Y4HfZr3O14 (R-3m)

This crystal was modelled from Y2Hf2O7 (Fd-3m) by replacing 75% of the Hf by Zr in an ordered pattern.

VASP relaxed the cell in PBE, with PBE PAW potentials (O, Y_sv, Zr_sv, Hf_pv), a 520 eV cutoff, Gaussian smearing of 0.02 eV. That geometry also served for the hybrid HSE06@PBE (GPAW). A copy was also relaxed with the machine-learned potential SevenNet-l3i5.

Computing times, on virtual CPUs of a shared server
Method | k-points | One run
PBE (VASP) | 4×4×4 | not given
HSE06@PBE (GPAW) | 2×2×2 | 6.2 min on 8 CPUs
SevenNet-l3i5 | n/a | 2.7 s on 1 CPU
One run is the wall time to compute the 22-atom cell from scratch, at fixed geometry with those k-points, plus any analysis of its bands, orbitals and charges, which differs between methods.

Trigonal, R-3m (No. 166, hexagonal axes), with a = 7.448 Å, c = 18.268 Å
O 18h (0.2833, 0.1416, 0.0536), 18h (0.1435, 0.2870, 0.1973), 6c (0, 0, 0.3747)
Y 3b (0, 0, 1/2), 9e (0, 1/2, 0)
Zr 9d (0, 1/2, 1/2)
Hf 3a (0, 0, 0)

Y has 8 O at 2.28 to 2.53 Å; Hf has 6 O at 2.07 Å; Zr has 6 O at 2.09 Å.

Property | Method and value
Band gap (eV) | PBE gives 2.97, HSE06@PBE gives 4.67
Formation energy (eV/atom) | PBE gives −3.522, SevenNet-l3i5 gives −3.447
Volume per atom (Å³) | PBE gives 13.30, SevenNet-l3i5 gives 13.48
Bulk modulus (GPa) | SevenNet-l3i5 gives 166
Harmonic-mean electron mass (m_e) | PBE gives 0.715

In PBE the gap is direct; the valence edge is mainly O p; the conduction edge is mainly Zr d and O p.

At 0 K, SevenNet-l3i5 finds it unstable, with imaginary vibration at the zone centre (down to 44i cm⁻¹).